Relaxed structures: Ag5Hg

In Ag5Hg, every Ag atom was replaced by Cu, Pd or Au. Each began in the structure of Ag5Hg, and the atoms and the lattice relaxed within its symmetry.

Pd5Hg (P3m1), held on the lattice of Ag5Hg, relaxed in PBE (VASP):
{"group": "P3m1", "cell": {"a": 3.016, "c": 28.609}, "sites": [["Hg", "1a", 0, 0, 0.1627], ["Hg", "1b", "1/3", "2/3", 0.4212], ["Pd", "1a", 0, 0, 0.3341], ["Pd", "1a", 0, 0, 0.5081], ["Pd", "1a", 0, 0, 0.6708], ["Pd", "1a", 0, 0, 0.8317], ["Pd", "1a", 0, 0, 0.9928], ["Pd", "1b", "1/3", "2/3", 0.0751], ["Pd", "1b", "1/3", "2/3", 0.7512], ["Pd", "1c", "2/3", "1/3", 0.2505], ["Pd", "1c", "2/3", "1/3", 0.59], ["Pd", "1c", "2/3", "1/3", 0.9118]]}
